Gd6Rh12PdHg4 (Im-3m)

The starting structure is that of Ce6Pd13Cd4 (Im-3m), with Ce replaced by Gd, the Pd on one of its sites replaced by Rh, and Cd replaced by Hg.

Method
VASP relaxed the atoms and the lattice in PBE+U, with PBE PAW potentials (Rh_pv, Pd, Gd, Hg), a 520 eV cutoff, Gaussian smearing of 0.1 eV, U = 6 eV on Gd f and 4×4×4 k-points along the computed cell's own vectors. The spins are collinear and spin–orbit coupling is left out, so no moment has an orbital part. An atom's moment is the part within a sphere round it, so the atoms' moments needn't add up to the cell's. In a test, a search of spin orders like the one below ended with antiparallel spins for three in four known antiferromagnets, and with parallel ones for seven in eight ferromagnets.

Computing times, on virtual CPUs of a shared Intel Xeon server
Method | k-points | Work | Runs | Total CPU time
PBE+U (VASP) | 4×4×4 | 1 cell of 23 atoms, relaxed | 4 | 16 h
A total includes any relaxation, mostly from another method's geometry, and further runs for band edges, spin states, other properties or references, whose cells and meshes can differ.

The PBE+U formation energy is against the pure elements, each relaxed by the same method, and has no fitted corrections. In a test on known compounds, such values lay typically 0.05 eV per atom from measured enthalpies, and over 0.18 in one case of ten. It doesn't show whether the crystal is stable against other compounds.

Structure
The crystal is cubic, Im-3m (No. 229), with a = 9.676 Å. These and the sites are of the conventional cell, and the computed one has 23 atoms.

Element | Site | Position | Spin moment in PBE+U (μB)
Rh | 24h | 0, 0.3489, 0.3489 | −0.08
Pd | 2a | 0, 0, 0 | −0.01
Gd | 12e | 0, 0, 0.3008 | 6.94
Hg | 8c | 1/4, 1/4, 1/4 | 0.02

Results
Property | Method and value
Net spin moment of the 23-atom cell | PBE+U gives 42.93 μB
Formation energy | PBE+U gives −0.410 eV/atom
Volume | PBE+U gives 19.70 Å³ per atom

In PBE+U the state given has parallel spins, and no gap or one of under 0.1 eV. Its spins started with sizes of 7 μB on Gd. The crystal was first relaxed from a start with parallel spins, and two other patterns of signs were then tried at that geometry. The first state is the one given. The nearest other had antiparallel spins that don't cancel, with a net moment of 28.76 μB for this cell, and lay 5 meV per atom of Gd above it. So small a difference leaves the true order open. The relaxation kept the symmetry of the atoms and their starting spins. Any distortions of under 0.02 Å were then averaged out.